Relaxed structures: GeSi5N8

Biaxial strain was applied to GeSi5N8 in the (010) plane. Positive strain is tensile. Indices refer to the conventional cell of the ordered crystal (Pm). On the hexagonal axes of the simpler crystal in which Si and Ge aren't told apart, (010) is of the type {0001}. The atoms and the rest of the lattice relaxed, so that the only stress is the imposed one.

GeSi5N8 (Pm), -1% biaxial strain in the (010) plane, relaxed in r2SCAN (VASP):
{"group": "Pm", "cell": {"a": 7.586, "b": 2.946, "c": 7.606, "beta": 119.8}, "sites": [["Ge", "1a", 0.2309, 0, 0.8274], ["N", "1a", 0.3348, 0, 0.3042], ["N", "1a", 0.3373, 0, 0.6606], ["N", "1a", 0.7004, 0, 0.0305], ["N", "1a", 0.9573, 0, 0.6586], ["N", "1b", 0.0311, 0.5, 0.3275], ["N", "1b", 0.3, 0.5, 0.9817], ["N", "1b", 0.6663, 0.5, 0.3318], ["N", "1b", 0.6722, 0.5, 0.7032], ["Si", "1a", 0.174, 0, 0.4034], ["Si", "1a", 0.5973, 0, 0.7691], ["Si", "1b", 0.409, 0.5, 0.2386], ["Si", "1b", 0.7684, 0.5, 0.1734], ["Si", "1b", 0.8209, 0.5, 0.59]]}

GeSi5N8 (Pm), -1% biaxial strain in the (010) plane, relaxed in PBEsol (VASP):
{"group": "Pm", "cell": {"a": 7.601, "b": 2.952, "c": 7.624, "beta": 119.78}, "sites": [["Ge", "1a", 0.233, 0, 0.8295], ["N", "1a", 0.3346, 0, 0.3059], ["N", "1a", 0.3369, 0, 0.661], ["N", "1a", 0.6989, 0, 0.0286], ["N", "1a", 0.9597, 0, 0.6587], ["N", "1b", 0.0294, 0.5, 0.3268], ["N", "1b", 0.3008, 0.5, 0.9833], ["N", "1b", 0.6664, 0.5, 0.3317], ["N", "1b", 0.6726, 0.5, 0.7017], ["Si", "1a", 0.1721, 0, 0.404], ["Si", "1a", 0.5969, 0, 0.7669], ["Si", "1b", 0.4093, 0.5, 0.2408], ["Si", "1b", 0.7665, 0.5, 0.1715], ["Si", "1b", 0.8229, 0.5, 0.5897]]}

GeSi5N8 (Pm), -2% biaxial strain in the (010) plane, relaxed in r2SCAN (VASP):
{"group": "Pm", "cell": {"a": 7.509, "b": 2.96, "c": 7.529, "beta": 119.8}, "sites": [["Ge", "1a", 0.2319, 0, 0.8293], ["N", "1a", 0.3351, 0, 0.3046], ["N", "1a", 0.3373, 0, 0.6608], ["N", "1a", 0.7004, 0, 0.0304], ["N", "1a", 0.9574, 0, 0.6579], ["N", "1b", 0.0311, 0.5, 0.3268], ["N", "1b", 0.2984, 0.5, 0.9819], ["N", "1b", 0.6663, 0.5, 0.3315], ["N", "1b", 0.6729, 0.5, 0.7036], ["Si", "1a", 0.1724, 0, 0.4029], ["Si", "1a", 0.5981, 0, 0.7681], ["Si", "1b", 0.4086, 0.5, 0.24], ["Si", "1b", 0.7676, 0.5, 0.1718], ["Si", "1b", 0.8226, 0.5, 0.5903]]}

GeSi5N8 (Pm), -2% biaxial strain in the (010) plane, relaxed in PBEsol (VASP):
{"group": "Pm", "cell": {"a": 7.525, "b": 2.967, "c": 7.547, "beta": 119.78}, "sites": [["Ge", "1a", 0.234, 0, 0.8316], ["N", "1a", 0.3351, 0, 0.3067], ["N", "1a", 0.337, 0, 0.6613], ["N", "1a", 0.6989, 0, 0.0284], ["N", "1a", 0.9599, 0, 0.6577], ["N", "1b", 0.0294, 0.5, 0.326], ["N", "1b", 0.2988, 0.5, 0.9836], ["N", "1b", 0.6664, 0.5, 0.3313], ["N", "1b", 0.6735, 0.5, 0.7021], ["Si", "1a", 0.1704, 0, 0.4036], ["Si", "1a", 0.5977, 0, 0.7658], ["Si", "1b", 0.4089, 0.5, 0.2424], ["Si", "1b", 0.7655, 0.5, 0.1697], ["Si", "1b", 0.8247, 0.5, 0.5898]]}

GeSi5N8 (Pm), -3% biaxial strain in the (010) plane, relaxed in r2SCAN (VASP):
{"group": "Pm", "cell": {"a": 7.433, "b": 2.975, "c": 7.452, "beta": 119.8}, "sites": [["Ge", "1a", 0.2329, 0, 0.8314], ["N", "1a", 0.3356, 0, 0.3053], ["N", "1a", 0.3373, 0, 0.6611], ["N", "1a", 0.7005, 0, 0.0303], ["N", "1a", 0.9574, 0, 0.6569], ["N", "1b", 0.0313, 0.5, 0.326], ["N", "1b", 0.2961, 0.5, 0.982], ["N", "1b", 0.6662, 0.5, 0.331], ["N", "1b", 0.6738, 0.5, 0.7043], ["Si", "1a", 0.1708, 0, 0.4025], ["Si", "1a", 0.5989, 0, 0.7671], ["Si", "1b", 0.408, 0.5, 0.2415], ["Si", "1b", 0.7667, 0.5, 0.17], ["Si", "1b", 0.8243, 0.5, 0.5905]]}

GeSi5N8 (Pm), -3% biaxial strain in the (010) plane, relaxed in PBEsol (VASP):
{"group": "Pm", "cell": {"a": 7.448, "b": 2.983, "c": 7.47, "beta": 119.78}, "sites": [["Ge", "1a", 0.2351, 0, 0.834], ["N", "1a", 0.3359, 0, 0.308], ["N", "1a", 0.3371, 0, 0.6619], ["N", "1a", 0.6991, 0, 0.0281], ["N", "1a", 0.96, 0, 0.6562], ["N", "1b", 0.0295, 0.5, 0.3251], ["N", "1b", 0.2958, 0.5, 0.9839], ["N", "1b", 0.6662, 0.5, 0.3305], ["N", "1b", 0.6746, 0.5, 0.7026], ["Si", "1a", 0.1686, 0, 0.4033], ["Si", "1a", 0.5986, 0, 0.7645], ["Si", "1b", 0.4083, 0.5, 0.2444], ["Si", "1b", 0.7645, 0.5, 0.1676], ["Si", "1b", 0.8267, 0.5, 0.5898]]}

GeSi5N8 (Pm), -3% biaxial strain in the (010) plane, other dimensions held, relaxed in r2SCAN (VASP):
{"group": "Pm", "cell": {"a": 7.433, "b": 2.935, "c": 7.452, "beta": 119.8}, "sites": [["Ge", "1a", 0.2338, 0, 0.8315], ["N", "1a", 0.3359, 0, 0.3074], ["N", "1a", 0.3373, 0, 0.6611], ["N", "1a", 0.6985, 0, 0.0287], ["N", "1a", 0.9593, 0, 0.6565], ["N", "1b", 0.0296, 0.5, 0.3254], ["N", "1b", 0.297, 0.5, 0.9838], ["N", "1b", 0.6662, 0.5, 0.331], ["N", "1b", 0.6745, 0.5, 0.7032], ["Si", "1a", 0.1704, 0, 0.403], ["Si", "1a", 0.5983, 0, 0.7662], ["Si", "1b", 0.4087, 0.5, 0.2427], ["Si", "1b", 0.7656, 0.5, 0.1696], ["Si", "1b", 0.8247, 0.5, 0.5898]]}

GeSi5N8 (Pm), -3% biaxial strain in the (010) plane, other dimensions held, relaxed in PBEsol (VASP):
{"group": "Pm", "cell": {"a": 7.448, "b": 2.939, "c": 7.47, "beta": 119.78}, "sites": [["Ge", "1a", 0.2363, 0, 0.8343], ["N", "1a", 0.3364, 0, 0.3108], ["N", "1a", 0.3371, 0, 0.6619], ["N", "1a", 0.6966, 0, 0.0261], ["N", "1a", 0.9623, 0, 0.6556], ["N", "1b", 0.0275, 0.5, 0.3243], ["N", "1b", 0.2965, 0.5, 0.986], ["N", "1b", 0.6661, 0.5, 0.3305], ["N", "1b", 0.6755, 0.5, 0.7015], ["Si", "1a", 0.1681, 0, 0.404], ["Si", "1a", 0.5979, 0, 0.7634], ["Si", "1b", 0.4091, 0.5, 0.2457], ["Si", "1b", 0.7632, 0.5, 0.1671], ["Si", "1b", 0.8272, 0.5, 0.5889]]}
